Relaxed structures: Ge4SiC3

In Ge4SiC3, every Ge atom was replaced by Sn or Pb. Each began in the structure of Ge4SiC3, and the atoms and the lattice relaxed within its symmetry.

Ge4SiC3 (P3m1), unstable to distortion according to a learned potential, relaxed in rev-vdW-DF2 (VASP):
{"group": "P3m1", "cell": {"a": 3.251, "c": 13.002}, "sites": [["C", "1a", 0, 0, 0.6119], ["C", "1b", "1/3", "2/3", 0.1086], ["C", "1c", "2/3", "1/3", 0.8379], ["Ge", "1a", 0, 0, 0.0862], ["Ge", "1a", 0, 0, 0.878], ["Ge", "1b", "1/3", "2/3", 0.667], ["Ge", "1c", "2/3", "1/3", 0.3405], ["Si", "1a", 0, 0, 0.4699]]}

Sn4SiC3 (P3m1), unstable to distortion according to a learned potential, relaxed in rev-vdW-DF2 (VASP):
{"group": "P3m1", "cell": {"a": 3.53, "c": 13.358}, "sites": [["C", "1a", 0, 0, 0.6002], ["C", "1b", "1/3", "2/3", 0.164], ["C", "1c", "2/3", "1/3", 0.8105], ["Si", "1a", 0, 0, 0.4646], ["Sn", "1a", 0, 0, 0.0999], ["Sn", "1a", 0, 0, 0.879], ["Sn", "1b", "1/3", "2/3", 0.6669], ["Sn", "1c", "2/3", "1/3", 0.3148]]}
